Relaxed structures: Nb3Al

Superlattices of Nb3Al and Nb3Sb were built with (111) interfaces. Each has n planes of Al and then n of Sb, and n was varied. Each stands free: its atoms and lattice relaxed, so the two kinds of layer share one in-plane lattice. The two pure crystals are given unstrained, in the same structure.

Nb3Al (Pm-3n), relaxed in r2SCAN (VASP):
{"group": "Pm-3n", "cell": {"a": 5.18}, "sites": [["Al", "2a", 0, 0, 0], ["Nb", "6c", 0, 0.5, 0.25]]}

Nb3Al (Pm-3n), relaxed in OFR2 (VASP):
{"group": "Pm-3n", "cell": {"a": 5.153}, "sites": [["Al", "2a", 0, 0, 0], ["Nb", "6c", 0, 0.5, 0.25]]}

Nb6AlSb (Pm-3), 1 + 1 superlattice, relaxed in r2SCAN (VASP):
{"group": "Pm-3", "cell": {"a": 5.234}, "sites": [["Al", "1b", 0.5, 0.5, 0.5], ["Nb", "6f", 0, 0.5, 0.2565], ["Sb", "1a", 0, 0, 0]]}

Nb6AlSb (Pm-3), 1 + 1 superlattice, relaxed in PBEsol (ABINIT):
{"group": "Pm-3", "cell": {"a": 5.194}, "sites": [["Al", "1b", 0.5, 0.5, 0.5], ["Nb", "6f", 0, 0.5, 0.2548], ["Sb", "1a", 0, 0, 0]]}

Nb6AlSb (Pm-3), 1 + 1 superlattice, relaxed in OFR2 (VASP):
{"group": "Pm-3", "cell": {"a": 5.205}, "sites": [["Al", "1b", 0.5, 0.5, 0.5], ["Nb", "6f", 0, 0.5, 0.2556], ["Sb", "1a", 0, 0, 0]]}

Nb6AlSb (F4132), 2 + 2 superlattice, relaxed in PBEsol (ABINIT):
{"group": "F4_132", "cell": {"a": 10.391}, "sites": [["Al", "8a", 0, 0, 0], ["Nb", "48g", 0.0046, 0.125, 0.2454], ["Sb", "8b", 0, 0, 0.5]]}

Nb6AlSb (F4132), 2 + 2 superlattice, relaxed in OFR2 (VASP):
{"group": "F4_132", "cell": {"a": 10.413}, "sites": [["Al", "8b", 0, 0, 0.5], ["Nb", "48g", 0.0049, 0.125, 0.7451], ["Sb", "8a", 0, 0, 0]]}

Nb3Sb (Pm-3n), relaxed in r2SCAN (VASP):
{"group": "Pm-3n", "cell": {"a": 5.278}, "sites": [["Nb", "6c", 0, 0.5, 0.25], ["Sb", "2a", 0, 0, 0]]}

Nb3Sb (Pm-3n), relaxed in OFR2 (VASP):
{"group": "Pm-3n", "cell": {"a": 5.249}, "sites": [["Nb", "6c", 0, 0.5, 0.25], ["Sb", "2a", 0, 0, 0]]}
